Relaxed structures: Ti6ZnGa

In Ti6ZnGa, every Ga atom was replaced by Al, Si or Sn. Each began in the structure of Ti6ZnGa, and the atoms and the lattice relaxed within its symmetry.

Ti6ZnGa (Pm-3), relaxed in rVV10 (VASP):
{"group": "Pm-3", "cell": {"a": 5.073}, "sites": [["Ga", "1b", 0.5, 0.5, 0.5], ["Ti", "6f", 0, 0.5, 0.2492], ["Zn", "1a", 0, 0, 0]]}

Ti6ZnGa (Pm-3), relaxed in BEEF-vdW (VASP):
{"group": "Pm-3", "cell": {"a": 5.065}, "sites": [["Ga", "1b", 0.5, 0.5, 0.5], ["Ti", "6f", 0, 0.5, 0.2493], ["Zn", "1a", 0, 0, 0]]}

Ti6ZnGa (Pm-3), relaxed in SCAN (VASP):
{"group": "Pm-3", "cell": {"a": 5.016}, "sites": [["Ga", "1b", 0.5, 0.5, 0.5], ["Ti", "6f", 0, 0.5, 0.2491], ["Zn", "1a", 0, 0, 0]]}

Ti6ZnGa (Pm-3), relaxed in HSEsol (our DFT code):
{"group": "Pm-3", "cell": {"a": 4.997}, "sites": [["Ga", "1b", 0.5, 0.5, 0.5], ["Ti", "6f", 0, 0.5, 0.2487], ["Zn", "1a", 0, 0, 0]]}

Ti6ZnAl (Pm-3), relaxed in BEEF-vdW (VASP):
{"group": "Pm-3", "cell": {"a": 5.085}, "sites": [["Al", "1b", 0.5, 0.5, 0.5], ["Ti", "6f", 0, 0.5, 0.2488], ["Zn", "1a", 0, 0, 0]]}

Ti6ZnAl (Pm-3), relaxed in HSEsol (our DFT code):
{"group": "Pm-3", "cell": {"a": 5.023}, "sites": [["Al", "1b", 0.5, 0.5, 0.5], ["Ti", "6f", 0, 0.5, 0.2476], ["Zn", "1a", 0, 0, 0]]}

Ti6ZnAl (Pm-3), relaxed in HSE06 (our DFT code):
{"group": "Pm-3", "cell": {"a": 5.075}, "sites": [["Al", "1b", 0.5, 0.5, 0.5], ["Ti", "6f", 0, 0.5, 0.2482], ["Zn", "1a", 0, 0, 0]]}

Ti6ZnSi (Pm-3), relaxed in PBEsol (our DFT code):
{"group": "Pm-3", "cell": {"a": 4.964}, "sites": [["Si", "1b", 0.5, 0.5, 0.5], ["Ti", "6f", 0, 0.5, 0.2498], ["Zn", "1a", 0, 0, 0]]}

Ti6ZnSi (Pm-3), relaxed in BEEF-vdW (VASP):
{"group": "Pm-3", "cell": {"a": 5.025}, "sites": [["Si", "1b", 0.5, 0.5, 0.5], ["Ti", "6f", 0, 0.5, 0.2505], ["Zn", "1a", 0, 0, 0]]}

Ti6ZnSi (Pm-3), relaxed in HSEsol (our DFT code):
{"group": "Pm-3", "cell": {"a": 4.967}, "sites": [["Si", "1b", 0.5, 0.5, 0.5], ["Ti", "6f", 0, 0.5, 0.2493], ["Zn", "1a", 0, 0, 0]]}

Ti6ZnSi (Pm-3), relaxed in HSE06 (our DFT code):
{"group": "Pm-3", "cell": {"a": 5.014}, "sites": [["Si", "1b", 0.5, 0.5, 0.5], ["Ti", "6f", 0, 0.5, 0.2498], ["Zn", "1a", 0, 0, 0]]}

Ti6ZnSn (Pm-3), relaxed in rVV10 (VASP):
{"group": "Pm-3", "cell": {"a": 5.172}, "sites": [["Sn", "1b", 0.5, 0.5, 0.5], ["Ti", "6f", 0, 0.5, 0.2439], ["Zn", "1a", 0, 0, 0]]}

Ti6ZnSn (Pm-3), relaxed in BEEF-vdW (VASP):
{"group": "Pm-3", "cell": {"a": 5.16}, "sites": [["Sn", "1b", 0.5, 0.5, 0.5], ["Ti", "6f", 0, 0.5, 0.2443], ["Zn", "1a", 0, 0, 0]]}

Ti6ZnSn (Pm-3), relaxed in SCAN (VASP):
{"group": "Pm-3", "cell": {"a": 5.119}, "sites": [["Sn", "1b", 0.5, 0.5, 0.5], ["Ti", "6f", 0, 0.5, 0.2438], ["Zn", "1a", 0, 0, 0]]}

Ti6ZnSn (Pm-3), relaxed in HSEsol (our DFT code):
{"group": "Pm-3", "cell": {"a": 5.087}, "sites": [["Sn", "1b", 0.5, 0.5, 0.5], ["Ti", "6f", 0, 0.5, 0.2446], ["Zn", "1a", 0, 0, 0]]}

Ti6ZnSn (Pm-3), relaxed in HSE06 (our DFT code):
{"group": "Pm-3", "cell": {"a": 5.137}, "sites": [["Sn", "1b", 0.5, 0.5, 0.5], ["Ti", "6f", 0, 0.5, 0.2452], ["Zn", "1a", 0, 0, 0]]}

Ti6ZnSn (Pm-3), held on the lattice of Ti6ZnGa, relaxed in r2SCAN (our DFT code):
{"group": "Pm-3", "cell": {"a": 5.043}, "sites": [["Sn", "1b", 0.5, 0.5, 0.5], ["Ti", "6f", 0, 0.5, 0.2428], ["Zn", "1a", 0, 0, 0]]}

Ti6ZnSn (Pm-3), held on the lattice of Ti6ZnGa, relaxed in PBEsol (our DFT code):
{"group": "Pm-3", "cell": {"a": 4.994}, "sites": [["Sn", "1b", 0.5, 0.5, 0.5], ["Ti", "6f", 0, 0.5, 0.2424], ["Zn", "1a", 0, 0, 0]]}

Ti6ZnSn (Pm-3), held on the lattice of Ti6ZnGa, relaxed in BEEF-vdW (VASP):
{"group": "Pm-3", "cell": {"a": 5.065}, "sites": [["Sn", "1b", 0.5, 0.5, 0.5], ["Ti", "6f", 0, 0.5, 0.2435], ["Zn", "1a", 0, 0, 0]]}

Ti6ZnSn (Pm-3), held on the lattice of Ti6ZnGa, relaxed in HSEsol (our DFT code):
{"group": "Pm-3", "cell": {"a": 4.997}, "sites": [["Sn", "1b", 0.5, 0.5, 0.5], ["Ti", "6f", 0, 0.5, 0.2435], ["Zn", "1a", 0, 0, 0]]}

Ti6ZnSn (Pm-3), held on the lattice of Ti6ZnGa, relaxed in HSE06 (our DFT code):
{"group": "Pm-3", "cell": {"a": 5.049}, "sites": [["Sn", "1b", 0.5, 0.5, 0.5], ["Ti", "6f", 0, 0.5, 0.2443], ["Zn", "1a", 0, 0, 0]]}
